Trigonal Ba2SnS3 from first principles

Ba2SnS3 was built from Pb2SnS3 (P-3m1; itself made from PbS by substitution) by replacing Pb by Ba.

We optimised the atoms and lattice with plane-wave PBEsol in VASP, keeping the symmetry. We then ran the hybrid HSE06 (VASP) and mBJ (VASP) on the result. For comparison we relaxed it with the machine-learned potential PET-OMAD-S.

Computing times, on virtual CPUs of a shared Intel Xeon server
Method | k-points | One run
PBEsol (VASP) | 8×8×3 | 1.7 min on 1 CPU
mBJ (VASP) | 8×8×3 | 3.8 min on 1 CPU
HSE06 (VASP) | 4×4×2 | 3.4 min on 4 CPUs
PET-OMAD-S | n/a | under 1 s on 1 CPU
One run is the wall time to compute the 6-atom cell from scratch, at fixed geometry with those k-points, plus any analysis of its bands, orbitals and charges, which differs between methods.

A machine-learned potential finds that this structure, once disturbed, distorts and gains at least 7 meV per atom. The formation energy's elemental references include the S8 molecule.

The crystal is trigonal (P-3m1). Its primitive cell in POSCAR format:
Ba2SnS3
1.0
4.3637 0 0
-2.1818 3.7791 0
0 0 10.6077
S Sn Ba
3 1 2
Direct
0 0 0
0.6667 0.3333 0.3489
0.3333 0.6667 0.6511
0 0 0.5
0.6667 0.3333 0.8236
0.3333 0.6667 0.1764

Ba has 6 S at 3.11 to 3.14 Å; Sn has 6 S at 2.99 Å.

Property | Method and value
Band gap (eV) | PBEsol gives 1.40, HSE06 gives 2.13, mBJ gives 2.18
Formation energy (eV/atom) | PBEsol gives −1.542, PET-OMAD-S gives −1.524
Volume per atom (Å³) | PBEsol gives 29.15, PET-OMAD-S gives 29.29
Bulk modulus (GPa) | PBEsol gives 51, PET-OMAD-S gives 50
Harmonic-mean electron mass (m_e) | PBEsol gives 0.346, mBJ gives 0.539
Harmonic-mean hole mass (m_e) | PBEsol gives 1.56, mBJ gives 1.72
Mean electronic permittivity | PBEsol gives 7.10
Shear modulus (GPa) | PBEsol gives 25, PET-OMAD-S gives 24

In PBEsol the gap is indirect; the valence edge is mainly S p and Sn s; the conduction edge is mainly Sn p and S s.

At 0 K, PBEsol finds a vibration that is very soft or unstable, though PBEsol in the program GPAW finds no imaginary vibration at the zone centre.